Computed properties of Hf4TaVNb2N8 (Fmm2)

This crystal was modelled from Zr2TaNbN4 (Pmm2; itself made from NbN by substitution) by replacing Zr by Hf, then replacing 50% of the Ta by V in an ordered pattern.

How was it computed?
PBEsol: plane-wave DFT (VASP), gave the structure
MACE-MPA-0: machine-learned potential, relaxed for itself
r2SCAN: meta-GGA DFT (VASP), relaxed for itself

Computing times, on virtual CPUs of a shared Intel Xeon server
Method | k-points | One run
PBEsol (VASP) | 6×6×6 | 3 min on 4 CPUs
r2SCAN (VASP) | 6×6×6 | 3.6 min on 8 CPUs
MACE-MPA-0 | n/a | under 1 s on 1 CPU
One run is the wall time to compute the 16-atom cell from scratch, at fixed geometry with those k-points, plus any analysis of its bands, orbitals and charges, which differs between methods.

The density of states is a broadened average over interpolated bands, and can be 20% or more from the value at the Fermi level itself.

Where are the atoms?
The crystal is orthorhombic (Fmm2). Its primitive cell in extended XYZ format, in Å:
16
Lattice="-6.0256 0 0 3.0128 0 5.2237 -3.0128 5.4049 0" pbc="T T T"
N -6.016 1.378 0.038
N -3.023 1.378 0.038
N -6.016 4.027 0.038
N -3.023 4.027 0.038
N -4.519 1.358 2.564
N -1.506 1.354 2.583
N -4.519 4.047 2.564
N -1.506 4.051 2.583
Hf -1.506 5.389 4.37
Hf -1.506 0.016 4.37
Hf 0.013 2.702 3.469
Hf -3.026 2.702 3.469
Nb 0 0 1.739
Nb -3.013 0 1.739
V -4.519 2.702 0.88
Ta -1.506 2.702 0.86

What is known of its stability?
At 0 K, MACE-MPA-0 finds no imaginary vibration at the zone centre. Its PBEsol energy of mixing from Hf2TaNbN4 and Hf2VNbN4 in the Pmm2 structure is −3 meV/atom.

What does the calculation predict?
Property | PBEsol | MACE-MPA-0 | r2SCAN
Formation energy (eV/atom) | −1.608 | −1.420 | n/a
Volume per atom (Å³) | 10.63 | 11.02 | 10.90
Bulk modulus (GPa) | n/a | 281 | n/a
Density of states within 0.4 eV of E_F (states/eV per atom) | 0.36 | n/a | 0.35

It has no band gap in PBEsol, and the states at the Fermi level are mainly V d, Nb d and Hf d.